Monoclinic Ca2AgGaN from first principles

The starting structure is a calculated one from the Alexandria database (agm005002105).

Method
r2SCAN: meta-GGA DFT (our DFT code), gave the structure
PBEsol: plane-wave DFT (our DFT code), relaxed for itself
MACE-MPA-0: machine-learned potential, relaxed for itself

Computing times, on virtual CPUs of a shared AMD EPYC server
Method | k-points | One run
r2SCAN (our DFT code) | 5×9×5 | 1.7 min on 1 CPU
r2SCAN (VASP) | 5×9×5 | not given
PBEsol (our DFT code) | 5×9×5 | 61 s on 1 CPU
OFR2 (VASP) | 5×9×5 | not given
r2SCAN+SOC (our DFT code) | 5×9×5 | 81 s on 4 CPUs
HSE06 (our DFT code) | 5×9×5 | 56 s on 8 CPUs
MACE-MPA-0 | n/a | under 1 s on 1 CPU
One run is the wall time to compute the 10-atom cell from scratch, at fixed geometry with those k-points, plus any analysis of its bands, orbitals and charges, which differs between methods.

The density of states is a broadened average over interpolated bands, and can be 20% or more from the value at the Fermi level itself.

Properties
Property | Method and value
Formation energy (eV/atom) | r2SCAN gives −0.623, PBEsol gives −0.596, MACE-MPA-0 gives −0.572
Volume per atom (Å³) | r2SCAN gives 19.70, PBEsol gives 19.10, MACE-MPA-0 gives 20.13
Bulk modulus (GPa) | PBEsol gives 58, MACE-MPA-0 gives 42
Density of states at E_F (states/eV per atom) | r2SCAN gives 0.30, PBEsol gives 0.34
Highest phonon at Γ (cm⁻¹) | PBEsol gives 554, MACE-MPA-0 gives 466

It has no band gap in r2SCAN. It has none in HSE06 either.

Stability
At 0 K, MACE-MPA-0 finds no imaginary vibration in a supercell of 20 atoms.

Structure
The crystal is monoclinic, P21/m (No. 11), with a = 7.380 Å, b = 3.628 Å, c = 8.130 Å, β = 115.2°. Its sites are N 2e (0.952, 1/4, 0.164); Ca 2e (0.180, 3/4, 0.162), 2e (0.266, 1/4, 0.828); Ga 2e (0.081, 1/4, 0.427); Ag 2e (0.574, 1/4, 0.401).